Relaxed structures: Au2Bi

One point defect at a time was put into Au2Bi: Au vacancy; Au-on-Bi antisite. The perfect cell has 24 atoms. Its lattice was held, and the atoms relaxed.

A neutral Au vacancy in Au2Bi (Fd-3m), 24-atom cell, relaxed in PBE (VASP):
{"group": "R-3m", "cell": {"a": 11.429, "c": 13.998}, "sites": [["Au", "9e", 0, 0.5, 0], ["Au", "18g", 0, 0.2501, 0.5], ["Au", "18h", 0.0821, 0.1641, 0.1584], ["Bi", "6c", 0, 0, 0.3703], ["Bi", "18h", 0.0065, 0.5033, 0.626]]}

A neutral Au-on-Bi antisite in Au2Bi (Fd-3m), 24-atom cell, relaxed in PBE (VASP):
{"group": "P-43m", "cell": {"a": 8.082}, "sites": [["Au", "1a", 0, 0, 0], ["Au", "4e", 0.3752, 0.3752, 0.3752], ["Au", "12i", 0.1237, 0.1237, 0.3718], ["Bi", "3c", 0, 0.5, 0.5], ["Bi", "4e", 0.2411, 0.2411, 0.7589]]}
